Computed properties of InGaAlP3 (P63mc)

InGaAlP3 was built from InGaAlN3 (P63mc; itself made from InN by substitution) by replacing N by P.

How was it computed?
We optimised the atoms and lattice with plane-wave r2SCAN in our DFT code, keeping the symmetry. We then ran the hybrid HSE06 (VASP) on the result. For comparison we relaxed it with PBEsol (our DFT code).

Computing times, on virtual CPUs of a shared Intel Xeon (Granite Rapids) server
Method | k-points | One run
r2SCAN (our DFT code) | 7×7×1 | 85 s on 1 CPU
PBEsol (our DFT code) | 7×7×1 | 50 s on 1 CPU
LAK (VASP) | 7×7×1 | not given
HSE06 (VASP) | 4×4×1 | not given
One run is the wall time to compute the 12-atom cell from scratch, at fixed geometry with those k-points, plus any analysis of its bands, orbitals and charges, which differs between methods.

The formation energy's elemental references include orthorhombic P.

Where are the atoms?
The crystal is hexagonal (P63mc). Its primitive cell in POSCAR format:
InGaAlP3
1.0
3.9549 0 0
-1.9775 3.425 0
0 0 19.6027
P Al Ga In
6 2 2 2
Direct
0.6667 0.3333 0.2849
0.3333 0.6667 0.1255
0.6667 0.3333 0.6255
0.3333 0.6667 0.4657
0.6667 0.3333 0.9657
0.3333 0.6667 0.7849
0.3333 0.6667 0.0039
0.6667 0.3333 0.5039
0.6667 0.3333 0.1646
0.3333 0.6667 0.6646
0.3333 0.6667 0.3353
0.6667 0.3333 0.8353

What does the calculation predict?
Property | Method and value
Band gap (eV) | r2SCAN gives 1.41, HSE06 gives 1.85, PBEsol gives 1.01
Formation energy (eV/atom) | r2SCAN gives −0.508, PBEsol gives −0.362
Volume per atom (Å³) | r2SCAN gives 22.13, PBEsol gives 21.92
Bulk modulus (GPa) | r2SCAN gives 80, PBEsol gives 78

In r2SCAN the gap is indirect; the valence edge is mainly P p; the conduction edge is mainly Al p, P s and Ga s.

What is known of its stability?
At 0 K, PBEsol finds no imaginary vibration at the zone centre.